Relaxed structures: PrAg2In

In PrAg2In, every Ag atom was replaced by Li or Pd. Each began in the structure of PrAg2In, and the atoms and the lattice relaxed within its symmetry.

PrAg2In (Fm-3m), spin-polarized, not the ground state, relaxed in PBEsol (VASP):
{"group": "Fm-3m", "cell": {"a": 7.013}, "sites": [["Ag", "8c", 0.25, 0.25, 0.25], ["In", "4b", 0, 0, 0.5], ["Pr", "4a", 0, 0, 0]]}

PrAg2In (Fm-3m), spin-polarized, not the ground state, relaxed in r2SCAN (VASP) (doubtful: the run may have ended in a false, metastable or unconverged electronic or spin state):
{"group": "Fm-3m", "cell": {"a": 7.133}, "sites": [["Ag", "8c", 0.25, 0.25, 0.25], ["In", "4b", 0, 0, 0.5], ["Pr", "4a", 0, 0, 0]]}

PrLi2In (Fm-3m), spin-polarized, relaxed in r2SCAN (VASP):
{"group": "Fm-3m", "cell": {"a": 7.093}, "sites": [["In", "4b", 0, 0, 0.5], ["Li", "8c", 0.25, 0.25, 0.25], ["Pr", "4a", 0, 0, 0]]}

PrPd2In (Fm-3m), spin-polarized, unstable to distortion according to a learned potential, relaxed in PBEsol (VASP):
{"group": "Fm-3m", "cell": {"a": 6.792}, "sites": [["In", "4b", 0, 0, 0.5], ["Pd", "8c", 0.25, 0.25, 0.25], ["Pr", "4a", 0, 0, 0]]}

PrPd2In (Fm-3m), spin-polarized, unstable to distortion according to a learned potential, relaxed in r2SCAN (VASP) (doubtful: the run may have ended in a false, metastable or unconverged electronic or spin state):
{"group": "Fm-3m", "cell": {"a": 6.882}, "sites": [["In", "4b", 0, 0, 0.5], ["Pd", "8c", 0.25, 0.25, 0.25], ["Pr", "4a", 0, 0, 0]]}

PrPd2In (Fm-3m), spin-polarized, unstable to distortion according to a learned potential, relaxed in OFR2 (VASP):
{"group": "Fm-3m", "cell": {"a": 6.827}, "sites": [["In", "4b", 0, 0, 0.5], ["Pd", "8c", 0.25, 0.25, 0.25], ["Pr", "4a", 0, 0, 0]]}

PrPd2In (Fm-3m), held on the lattice of PrAg2In, spin-polarized, relaxed in PBEsol (VASP):
{"group": "Fm-3m", "cell": {"a": 7.013}, "sites": [["In", "4b", 0, 0, 0.5], ["Pd", "8c", 0.25, 0.25, 0.25], ["Pr", "4a", 0, 0, 0]]}

PrPd2In (Fm-3m), held on the lattice of PrAg2In, spin-polarized, relaxed in r2SCAN (VASP):
{"group": "Fm-3m", "cell": {"a": 7.109}, "sites": [["In", "4b", 0, 0, 0.5], ["Pd", "8c", 0.25, 0.25, 0.25], ["Pr", "4a", 0, 0, 0]]}

PrPd2In (Fm-3m), held on the lattice of PrAg2In, spin-polarized, relaxed in OFR2 (VASP):
{"group": "Fm-3m", "cell": {"a": 7.05}, "sites": [["In", "4b", 0, 0, 0.5], ["Pd", "8c", 0.25, 0.25, 0.25], ["Pr", "4a", 0, 0, 0]]}
